Relaxed structures: Pt2AuCu5

In Pt2AuCu5, every Au atom was replaced by Zn, Rh or Ag. Each began in the structure of Pt2AuCu5, and the atoms and the lattice relaxed within its symmetry.

Pt2AuCu5 (I4/mmm), relaxed in SOGGA (VASP):
{"group": "I4/mmm", "cell": {"a": 5.405, "c": 7.091}, "sites": [["Au", "2b", 0, 0, 0.5], ["Cu", "2a", 0, 0, 0], ["Cu", "8f", 0.25, 0.25, 0.25], ["Pt", "4c", 0, 0.5, 0]]}

Pt2AuCu5 (I4/mmm), relaxed in HSE12 (our DFT code):
{"group": "I4/mmm", "cell": {"a": 5.501, "c": 7.17}, "sites": [["Au", "2b", 0, 0, 0.5], ["Cu", "2a", 0, 0, 0], ["Cu", "8f", 0.25, 0.25, 0.25], ["Pt", "4c", 0, 0.5, 0]]}

Pt2ZnCu5 (I4/mmm), relaxed in PBEsol (our DFT code):
{"group": "I4/mmm", "cell": {"a": 5.176, "c": 7.469}, "sites": [["Cu", "2a", 0, 0, 0], ["Cu", "8f", 0.25, 0.25, 0.25], ["Pt", "4c", 0, 0.5, 0], ["Zn", "2b", 0, 0, 0.5]]}

Pt2ZnCu5 (I4/mmm), relaxed in SOGGA (VASP):
{"group": "I4/mmm", "cell": {"a": 5.162, "c": 7.441}, "sites": [["Cu", "2a", 0, 0, 0], ["Cu", "8f", 0.25, 0.25, 0.25], ["Pt", "4c", 0, 0.5, 0], ["Zn", "2b", 0, 0, 0.5]]}

Pt2ZnCu5 (I4/mmm), relaxed in r2SCAN+SOC (our DFT code):
{"group": "I4/mmm", "cell": {"a": 5.196, "c": 7.502}, "sites": [["Cu", "2a", 0, 0, 0], ["Cu", "8f", 0.25, 0.25, 0.25], ["Pt", "4c", 0, 0.5, 0], ["Zn", "2b", 0, 0, 0.5]]}

Pt2ZnCu5 (I4/mmm), relaxed in HSE12 (our DFT code):
{"group": "I4/mmm", "cell": {"a": 5.228, "c": 7.589}, "sites": [["Cu", "2a", 0, 0, 0], ["Cu", "8f", 0.25, 0.25, 0.25], ["Pt", "4c", 0, 0.5, 0], ["Zn", "2b", 0, 0, 0.5]]}

Pt2ZnCu5 (I4/mmm), relaxed in HSE06 (our DFT code):
{"group": "I4/mmm", "cell": {"a": 5.229, "c": 7.591}, "sites": [["Cu", "2a", 0, 0, 0], ["Cu", "8f", 0.25, 0.25, 0.25], ["Pt", "4c", 0, 0.5, 0], ["Zn", "2b", 0, 0, 0.5]]}

Pt2RhCu5 (I4/mmm), relaxed in r2SCAN+SOC (our DFT code):
{"group": "I4/mmm", "cell": {"a": 5.37, "c": 7.121}, "sites": [["Cu", "2a", 0, 0, 0], ["Cu", "8f", 0.25, 0.25, 0.25], ["Pt", "4c", 0, 0.5, 0], ["Rh", "2b", 0, 0, 0.5]]}

Pt2RhCu5 (I4/mmm), relaxed in HSE06 (our DFT code):
{"group": "I4/mmm", "cell": {"a": 5.411, "c": 7.133}, "sites": [["Cu", "2a", 0, 0, 0], ["Cu", "8f", 0.25, 0.25, 0.25], ["Pt", "4c", 0, 0.5, 0], ["Rh", "2b", 0, 0, 0.5]]}

Pt2AgCu5 (I4/mmm), relaxed in r2SCAN+SOC (our DFT code):
{"group": "I4/mmm", "cell": {"a": 5.448, "c": 7.115}, "sites": [["Ag", "2b", 0, 0, 0.5], ["Cu", "2a", 0, 0, 0], ["Cu", "8f", 0.25, 0.25, 0.25], ["Pt", "4c", 0, 0.5, 0]]}

Pt2AgCu5 (I4/mmm), relaxed in HSE06 (our DFT code):
{"group": "I4/mmm", "cell": {"a": 5.5, "c": 7.149}, "sites": [["Ag", "2b", 0, 0, 0.5], ["Cu", "2a", 0, 0, 0], ["Cu", "8f", 0.25, 0.25, 0.25], ["Pt", "4c", 0, 0.5, 0]]}
